Relaxed structures: PtAu

Films of PtAu with (100) faces were cut to different thicknesses. Each has the bulk's composition, and bare surfaces. Indices refer to the conventional cell of the ordered crystal (Cmmm). On the tetragonal axes of the simpler crystal in which Pt and Au aren't told apart, (100) is of the type {001}. The in-plane lattice was held at the bulk's, and all atoms relaxed.

PtAu (Cmmm), relaxed in r2SCAN (our DFT code):
{"group": "Cmmm", "cell": {"a": 2.786, "b": 4.848, "c": 4.884}, "sites": [["Au", "2c", 0, 0.5, 0.5], ["Pt", "2a", 0, 0, 0]]}

PtAu (Cmmm), relaxed in r2SCAN+SOC (our DFT code):
{"group": "Cmmm", "cell": {"a": 2.784, "b": 4.84, "c": 4.875}, "sites": [["Au", "2c", 0, 0.5, 0.5], ["Pt", "2a", 0, 0, 0]]}

PtAu (Cmmm), relaxed in LDA (SIESTA):
{"group": "Cmmm", "cell": {"a": 2.781, "b": 4.752, "c": 4.771}, "sites": [["Au", "2c", 0, 0.5, 0.5], ["Pt", "2a", 0, 0, 0]]}

The (100) surface of PtAu (Cmmm), 5.6 Å film, relaxed in r2SCAN (our DFT code):
8
Lattice="4.8477 0 0 0 4.8831 0 0 0 17.1676" pbc="T T F"
Au 0 2.442 6.47
Pt 2.424 0 6.766
Pt 0 0 7.671
Au 2.424 2.442 7.83
Au 0 2.442 9.337
Pt 2.424 0 9.497
Pt 0 0 10.402
Au 2.424 2.442 10.697

The (100) surface of PtAu (Cmmm), 5.6 Å film, relaxed in PBEsol (our DFT code):
8
Lattice="4.805 0 0 0 4.8296 0 0 0 17.1676" pbc="T T F"
Au 0 2.415 6.489
Pt 2.403 0 6.737
Pt 0 0 7.724
Au 2.403 2.415 7.837
Au 0 2.415 9.33
Pt 2.403 0 9.443
Pt 0 0 10.431
Au 2.403 2.415 10.678

The (100) surface of PtAu (Cmmm), 5.6 Å film, relaxed in r2SCAN+SOC (our DFT code):
8
Lattice="4.8401 0 0 0 4.875 0 0 0 17.1676" pbc="T T F"
Au 0 2.438 6.492
Pt 2.42 0 6.749
Pt 0 0 7.69
Au 2.42 2.438 7.823
Au 0 2.438 9.345
Pt 2.42 0 9.477
Pt 0 0 10.418
Au 2.42 2.438 10.676

The (100) surface of PtAu (Cmmm), 5.6 Å film, relaxed in LDA (SIESTA):
8
Lattice="4.752 0 0 0 4.7709 0 0 0 17.1676" pbc="T T F"
Au 0 2.385 6.468
Pt 2.376 0 6.667
Pt 0 0 7.819
Au 2.376 2.385 7.822
Pt 2.376 0 9.348
Au 0 2.385 9.345
Pt 0 0 10.5
Au 2.376 2.385 10.7

The (100) surface of PtAu (Cmmm), 6.9 Å film, relaxed in r2SCAN (our DFT code):
10
Lattice="4.8477 0 0 0 4.8831 0 0 0 18.5569" pbc="T T F"
Au 0 2.442 6.469
Pt 2.424 0 6.698
Pt 0 0 7.85
Au 2.424 2.442 7.791
Pt 2.424 0 9.278
Au 0 2.442 9.278
Pt 0 0 10.707
Au 2.424 2.442 10.766
Pt 2.424 0 11.859
Au 0 2.442 12.088

The (100) surface of PtAu (Cmmm), 6.9 Å film, relaxed in PBEsol (our DFT code):
10
Lattice="4.805 0 0 0 4.8296 0 0 0 18.5569" pbc="T T F"
Au 0 2.415 6.481
Pt 2.403 0 6.691
Au 2.403 2.415 7.811
Pt 0 0 7.87
Pt 2.403 0 9.278
Au 0 2.415 9.278
Pt 0 0 10.687
Au 2.403 2.415 10.746
Pt 2.403 0 11.866
Au 0 2.415 12.076

The (100) surface of PtAu (Cmmm), 6.9 Å film, relaxed in r2SCAN+SOC (our DFT code):
10
Lattice="4.8401 0 0 0 4.875 0 0 0 18.5569" pbc="T T F"
Au 0 2.438 6.483
Pt 2.42 0 6.685
Pt 0 0 7.85
Au 2.42 2.438 7.791
Pt 2.42 0 9.278
Au 0 2.438 9.278
Pt 0 0 10.707
Au 2.42 2.438 10.766
Pt 2.42 0 11.872
Au 0 2.438 12.074

The (100) surface of PtAu (Cmmm), 6.9 Å film, relaxed in LDA (SIESTA):
10
Lattice="4.752 0 0 0 4.7709 0 0 0 18.5569" pbc="T T F"
Au 0 2.385 6.445
Pt 2.376 0 6.681
Au 2.376 2.385 7.812
Pt 0 0 7.871
Pt 2.376 0 9.278
Au 0 2.385 9.278
Pt 0 0 10.686
Au 2.376 2.385 10.745
Pt 2.376 0 11.875
Au 0 2.385 12.111

The (100) surface of PtAu (Cmmm), 8.3 Å film, relaxed in r2SCAN (our DFT code):
12
Lattice="4.8477 0 0 0 4.8831 0 0 0 19.9461" pbc="T T F"
Au 0 2.442 6.458
Pt 2.424 0 6.697
Au 2.424 2.442 7.763
Pt 0 0 7.894
Pt 2.424 0 9.309
Au 0 2.442 9.287
Pt 0 0 10.637
Au 2.424 2.442 10.659
Pt 2.424 0 12.052
Au 0 2.442 12.183
Pt 0 0 13.249
Au 2.424 2.442 13.488

The (100) surface of PtAu (Cmmm), 8.3 Å film, relaxed in PBEsol (our DFT code):
12
Lattice="4.805 0 0 0 4.8296 0 0 0 19.9461" pbc="T T F"
Au 0 2.415 6.481
Pt 2.403 0 6.688
Au 2.403 2.415 7.795
Pt 0 0 7.899
Pt 2.403 0 9.307
Au 0 2.415 9.288
Pt 0 0 10.639
Au 2.403 2.415 10.658
Pt 2.403 0 12.047
Au 0 2.415 12.151
Pt 0 0 13.258
Au 2.403 2.415 13.465

The (100) surface of PtAu (Cmmm), 8.3 Å film, relaxed in r2SCAN+SOC (our DFT code):
12
Lattice="4.8401 0 0 0 4.875 0 0 0 19.9461" pbc="T T F"
Au 0 2.438 6.48
Pt 2.42 0 6.679
Au 2.42 2.438 7.766
Pt 0 0 7.881
Pt 2.42 0 9.307
Au 0 2.438 9.289
Pt 0 0 10.639
Au 2.42 2.438 10.657
Pt 2.42 0 12.065
Au 0 2.438 12.18
Pt 0 0 13.267
Au 2.42 2.438 13.466

The (100) surface of PtAu (Cmmm), 8.3 Å film, relaxed in LDA (SIESTA):
12
Lattice="4.752 0 0 0 4.7709 0 0 0 19.9461" pbc="T T F"
Au 0 2.385 6.443
Pt 2.376 0 6.675
Au 2.376 2.385 7.794
Pt 0 0 7.897
Pt 2.376 0 9.3
Au 0 2.385 9.281
Pt 0 0 10.646
Au 2.376 2.385 10.665
Pt 2.376 0 12.049
Au 0 2.385 12.153
Pt 0 0 13.271
Au 2.376 2.385 13.503

The (100) surface of PtAu (Cmmm), 9.7 Å film, relaxed in r2SCAN (our DFT code):
14
Lattice="4.8477 0 0 0 4.8831 0 0 0 21.3353" pbc="T T F"
Au 0 2.442 6.463
Pt 2.424 0 6.689
Au 2.424 2.442 7.753
Pt 0 0 7.891
Pt 2.424 0 9.324
Au 0 2.442 9.265
Pt 0 0 10.668
Au 2.424 2.442 10.668
Pt 2.424 0 12.011
Au 0 2.442 12.071
Pt 0 0 13.444
Au 2.424 2.442 13.582
Pt 2.424 0 14.646
Au 0 2.442 14.872

The (100) surface of PtAu (Cmmm), 9.7 Å film, relaxed in PBEsol (our DFT code):
14
Lattice="4.805 0 0 0 4.8296 0 0 0 21.3353" pbc="T T F"
Au 0 2.415 6.488
Pt 2.403 0 6.692
Au 2.403 2.415 7.788
Pt 0 0 7.905
Pt 2.403 0 9.32
Au 0 2.415 9.273
Pt 0 0 10.668
Au 2.403 2.415 10.668
Pt 2.403 0 12.015
Au 0 2.415 12.062
Pt 0 0 13.431
Au 2.403 2.415 13.547
Pt 2.403 0 14.643
Au 0 2.415 14.847

The (100) surface of PtAu (Cmmm), 9.7 Å film, relaxed in r2SCAN+SOC (our DFT code):
14
Lattice="4.8401 0 0 0 4.875 0 0 0 21.3353" pbc="T T F"
Au 0 2.438 6.482
Pt 2.42 0 6.686
Au 2.42 2.438 7.76
Pt 0 0 7.878
Pt 2.42 0 9.325
Au 0 2.438 9.269
Pt 0 0 10.668
Au 2.42 2.438 10.668
Pt 2.42 0 12.01
Au 0 2.438 12.067
Pt 0 0 13.458
Au 2.42 2.438 13.576
Pt 2.42 0 14.649
Au 0 2.438 14.854

The (100) surface of PtAu (Cmmm), 9.7 Å film, relaxed in LDA (SIESTA):
14
Lattice="4.752 0 0 0 4.7709 0 0 0 21.3353" pbc="T T F"
Au 0 2.385 6.453
Pt 2.376 0 6.685
Au 2.376 2.385 7.79
Pt 0 0 7.903
Pt 2.376 0 9.316
Au 0 2.385 9.266
Pt 0 0 10.668
Au 2.376 2.385 10.668
Pt 2.376 0 12.019
Au 0 2.385 12.069
Pt 0 0 13.432
Au 2.376 2.385 13.545
Pt 2.376 0 14.651
Au 0 2.385 14.882
